TaVCo4Mo2 (P-4m2)

TaVCo4Mo2 was derived from TaNbW4Mo2 (P-4m2) by replacing W by Co, then replacing Nb by V.

Structure relaxed by r2SCAN in the program VASP. Relaxed separately: PBEsol (VASP) and the machine-learned potential PET-OMat-S.

Computing times, on virtual CPUs of a shared AMD EPYC server
Method | k-points | One run
r2SCAN (VASP) | 9×9×7 | 3.1 min on 6 CPUs
PBEsol (VASP) | 9×9×7 | 91 s on 4 CPUs
PET-OMat-S | n/a | under 1 s on 1 CPU
One run is the wall time to compute the 8-atom cell from scratch, at fixed geometry with those k-points, plus any analysis of its bands, orbitals and charges, which differs between methods.

The properties listed below are for a state with no moment on Co. The density of states is a broadened average over interpolated bands, and can be 20% or more from the value at the Fermi level itself.

The crystal is tetragonal (P-4m2). Its primitive cell in POSCAR format:
TaVCo4Mo2
1.0
-4.1284 0 0
0 -4.1284 0
0 0 5.9848
V Mo Ta Co
1 2 1 4
Direct
0.5 0.5 0.5
0 0.5 0.7316
0.5 0 0.2684
0 0 0
0.5 0.5 0
0 0 0.5
0 0.5 0.2569
0.5 0 0.7431

Property | r2SCAN | PBEsol | PET-OMat-S
Formation energy (eV/atom) | 0.245 | 0.086 | 0.119
Volume per atom (Å³) | 12.75 | 12.55 | 13.05
Bulk modulus (GPa) | n/a | n/a | 196
Density of states at E_F (states/eV per atom) | 1.19 | 1.22 | n/a

It has no band gap in r2SCAN.

At 0 K, PET-OMat-S finds it unstable, with imaginary vibration in a supercell of 64 atoms (down to 36i cm⁻¹). In r2SCAN it is unstable against its elements.